Computed properties of OsHBr2Cl4 (C2/m)

OsHBr2Cl4 was built from OsHBr6 (C2/m) by replacing 66.7% of the Br by Cl in an ordered pattern.

Method
HSE06+D3: hybrid DFT (VASP), gave the structure
r2SCAN+D3(BJ): meta-GGA DFT (VASP), relaxed for itself
mBEEF: meta-GGA DFT (VASP), at the HSE06+D3 geometry
rev-vdW-DF2: plane-wave DFT (VASP), relaxed for itself

Computing times, on virtual CPUs of a shared Intel Xeon server
Method | k-points | One run
HSE06+D3 (VASP) | 3×3×3 | 9.6 min on 16 CPUs
rev-vdW-DF2 (VASP) | 8×8×7 | 3.2 min on 16 CPUs
r2SCAN+D3(BJ) (VASP) | 8×8×7 | 5.7 min on 16 CPUs
mBEEF (VASP) | 8×8×7 | 7.2 min on 12 CPUs
One run is the wall time to compute the 8-atom cell from scratch, at fixed geometry with those k-points, plus any analysis of its bands, orbitals and charges, which differs between methods. Semilocal runs correct the energies, forces and stresses of HSE06+D3 (VASP) for a coarse k-mesh, and a single run's time leaves them out.

Spin-orbit coupling is left out of the properties listed below, though the crystal holds Os. The formation energy's elemental references include the Br2 molecule. HSE06+D3 (VASP): In tests on layered crystals, this functional mostly had a layer's own lattice within 1%, but put the layers 2 to 3% too far apart. mBEEF is a meta-GGA that was fitted to molecules, solids and adsorption together. mBEEF typically makes a semiconductor's gap 0.5 eV too narrow. The HSE06+D3 k-mesh is coarse, which can put its gap about 0.05 eV off. The spins were started parallel, and another order may lie lower.

Structure
The crystal is monoclinic, C2/m (No. 12), with a = 6.688 Å, b = 11.034 Å, c = 6.416 Å, β = 113.9°. Its sites are H 2c (0, 0, 1/2); Br 4i (0.216, 0, 0.757); Cl 8j (0.225, 0.1451, 0.226); Os 2a (0, 0, 0). Os has 2 Br at 2.52 and 4 Cl at 2.27 Å.

Properties
Property | HSE06+D3 | r2SCAN+D3(BJ) | mBEEF | rev-vdW-DF2
Band gap (eV) | 1.88 | 0.76 | 0.70 | 0.10
Formation energy (eV/atom) | n/a | −0.531 | n/a | −0.453
Spin moment per atom (μB) | 0.38 | 0.37 | 0.38 | 0.37
Volume per atom (Å³) | 27.06 | 24.60 | n/a | 24.20

In HSE06+D3 the conduction edge is mainly Os d and Cl p. Local-orbital LDA in the program SIESTA disagrees on the spin moment per atom, giving 0.00 μB.

Stability
Its HSE06+D3 energy of mixing from OsHBr6 and OsHCl6 in the C2/m structure is +4 meV/atom.